Computed properties of Sn2GeSi3Sb8 (Pm)

This crystal was modelled from Sn2GeSi3N8 (Pm; itself made from Si3N4 by substitution) by replacing N by Sb.

We optimised the atoms and lattice with plane-wave PBEsol in VASP, keeping the symmetry.

Computing times, on virtual CPUs of a shared server
Method | k-points | One run
PBEsol (VASP) | 4×9×4 | 2.8 min on 12 CPUs
HSE06 (VASP) | 2×5×2 | 7.6 min on 16 CPUs
One run is the wall time to compute the 14-atom cell from scratch, at fixed geometry with those k-points, plus any analysis of its bands, orbitals and charges, which differs between methods.

An atom moved by 1.7 Å as the cell relaxed, so its bonds may not be those that it was built with. The cell's proportions changed by 25% as it relaxed. A machine-learned potential finds that this structure, once disturbed, distorts and gains at least 28 meV per atom. The density of states is a broadened average over interpolated bands, and can be 20% or more from the value at the Fermi level itself.

data_Sn2GeSi3Sb8
_symmetry_space_group_name_H-M 'Pm'
_symmetry_Int_Tables_number 6
_cell_length_a 10.275
_cell_length_b 3.99
_cell_length_c 10.805
_cell_angle_alpha 90
_cell_angle_beta 106.49
_cell_angle_gamma 90
loop_
_atom_site_label
_atom_site_fract_x
_atom_site_fract_y
_atom_site_fract_z
Sb1 0.6447 0 0.4274
Sb2 0.3856 0.5 0.6339
Sb3 0.6304 0 0.0433
Sb4 0.9935 0.5 0.1838
Sb5 0.8213 0.5 0.8263
Sb6 0.3452 0 0.3287
Sb7 0.168 0.5 0.9562
Sb8 0.028 0 0.5941
Si1 0.2049 0.5 0.3873
Si2 0.8002 0 0.6664
Si3 0.175 0.5 0.7173
Ge1 0.577 0.5 0.8714
Sn1 0.8665 0 0.2991
Sn2 0.3596 0 0.0649

Formation energy (eV/atom): PBEsol gives 0.249
Volume per atom (Å³): PBEsol gives 30.34
Density of states within 0.4 eV of E_F (states/eV per atom): PBEsol gives 0.31

It has no band gap in PBEsol. The machine-learned potential SevenNet-l3i5 has no result, as it relaxes the crystal to another structure.

In PBEsol it is unstable against its elements.